Trigonal Sr3Ni2O6 from first principles

The starting structure is that of Ca3Co2O6 (R-3c), with Co replaced by Ni, and Ca replaced by Sr.

VASP relaxed the atoms and the lattice in PBE+U, with PBE PAW potentials (O, Ni_pv, Sr_sv), a 520 eV cutoff, Gaussian smearing of 0.05 eV, U = 6.2 eV on Ni d and 4×4×4 k-points along the computed cell's own vectors. r2SCAN was run once at that geometry, with no U, from the same starting spins. The spins are collinear and spin–orbit coupling is left out, so no moment has an orbital part. An atom's moment is the part within a sphere round it, so the atoms' moments needn't add up to the cell's. In a test, such moments on V to Ni lay typically 0.2 to 0.4 μB from measured ordered moments. In a test, a search of spin orders like the one below ended with antiparallel spins for three in four known antiferromagnets, and with parallel ones for seven in eight ferromagnets.

Computing times, on virtual CPUs of a shared server
Method | k-points | Work | Runs | Total CPU time
PBE+U (VASP) | 4×4×4 | 1 cell of 22 atoms, relaxed | 6 | 2.5 h
r2SCAN (VASP) | 4×4×4 | 1 cell of 22 atoms, fixed geometry | 1 | 2.3 h
A total includes any relaxation, mostly from another method's geometry, and further runs for band edges, spin states, other properties or references, whose cells and meshes can differ.

The PBE+U formation energy is against the pure elements, each relaxed by the same method but with no U on Ni. It includes the fitted corrections of Wang et al. (2021) that the Materials Project uses: −0.687 eV for each O and −2.541 eV for each Ni. In a test on known compounds, such values lay typically 0.05 eV per atom from measured enthalpies, and over 0.18 in one case of ten. It doesn't show whether the crystal is stable against other compounds.

The crystal is trigonal, R-3c (No. 167, hexagonal axes), with a = 9.569 Å, c = 10.871 Å. These and the sites are of the conventional cell, and the computed one has 22 atoms.

Element | Site | Position | Spin moment in PBE+U (μB) | Spin moment in r2SCAN (μB)
O | 36f | 0.1691, 0.1445, 0.1083 | 0.05 | 0.06
Ni | 6b | 0, 0, 0 | −0.11 | −0.04
Ni | 6a | 0, 0, 1/4 | 1.77 | 1.64
Sr | 18e | 0, 0.6343, 1/4 | 0.00 | 0.00

Property | Method and value
Net spin moment of the 22-atom cell | PBE+U gives 4.00 μB, r2SCAN gives 4.00 μB
Formation energy | PBE+U gives −2.200 eV/atom
Volume | PBE+U gives 13.06 Å³ per atom

In PBE+U the state given has parallel spins, and a gap at the computed k-points. Its spins started with sizes of 3 μB on Ni. The crystal was first relaxed from a start with parallel spins, and one other pattern of signs was then tried at that geometry. The first state is the one given. The other had antiparallel spins that cancel, and lay within 1 meV per atom of Ni of it, above or below. So small a difference leaves the true order open. The relaxation kept the symmetry of the atoms and their starting spins. Any distortions of under 0.02 Å were then averaged out.